Hexagonal Ti3Ir2Zn3 from first principles

The starting structure is a calculated one from the Alexandria database (agm005578486).

How was it computed?
We optimised the atoms and lattice with plane-wave r2SCAN in our DFT code, keeping the symmetry. We then ran the hybrid HSE06 (our DFT code) on the result. For comparison we relaxed it with PBEsol (our DFT code) and the machine-learned potential MACE-MPA-0.

Computing times, on virtual CPUs of a shared AMD EPYC server
Method | k-points | One run
r2SCAN (our DFT code) | 6×6×13 | 58 s on 1 CPU
r2SCAN (VASP) | 6×6×13 | not given
PBEsol (our DFT code) | 6×6×13 | 39 s on 1 CPU
r2SCAN+SOC (our DFT code) | 6×6×13 | 70 s on 2 CPUs
mTASK (VASP) | 6×6×13 | not given
HSE06 (our DFT code) | 6×6×12 | 51 s on 8 CPUs
MACE-MPA-0 | n/a | under 1 s on 1 CPU
PBEsol+DMFT (w2dynamics) | 12×6×6 | not given
One run is the wall time to compute the 8-atom cell from scratch, at fixed geometry with those k-points, plus any analysis of its bands, orbitals and charges, which differs between methods. DMFT's k-points and times are for primitive cells, which can have fewer atoms, and one run covers its bands and all the iterations of its loop.

HSE06 tends to make a metal's bands too wide and its moments too large, so a GGA is often nearer to measurement. The density of states is a broadened average over interpolated bands, and can be 20% or more from the value at the Fermi level itself.

Where are the atoms?
The crystal is hexagonal (P-62m). Its primitive cell in POSCAR format:
Ti3Ir2Zn3
1.0
6.9947 0 0
-3.4973 6.0576 0
0 0 2.9518
Ti Zn Ir
3 3 2
Direct
0 0.5865 0
0.5865 0 0
0.4135 0.4135 0
0 0.2233 0.5
0.2233 0 0.5
0.7767 0.7767 0.5
0.6667 0.3333 0.5
0.3333 0.6667 0.5

What does the calculation predict?
Property | r2SCAN | HSE06 | PBEsol | MACE-MPA-0
Formation energy (eV/atom) | −0.565 | n/a | −0.501 | −0.494
Volume per atom (Å³) | 15.63 | n/a | 15.33 | 15.67
Bulk modulus (GPa) | n/a | n/a | 154 | 114
Density of states at E_F (states/eV per atom) | 0.56 | 0.44 | 0.59 | n/a
Shear modulus (GPa) | n/a | n/a | 62 | 44
Debye temperature from elasticity (K) | n/a | n/a | 336 | 284
Highest phonon at Γ (cm⁻¹) | n/a | n/a | 328 | 243

It has no band gap in r2SCAN, and the states at the Fermi level are mainly Ti d. It has none in HSE06 either. Dynamical mean-field theory (PBEsol+DMFT in w2dynamics; U = 3.7 eV and J = 0.57 eV on Ti d) describes the paramagnet at 600 K. Such results depend on U and J. The paramagnet is a Fermi liquid. It has a mass enhancement of 1.1 and no large unscreened d moment.

What is known of its stability?
At 0 K, PBEsol finds no imaginary vibration at the zone centre.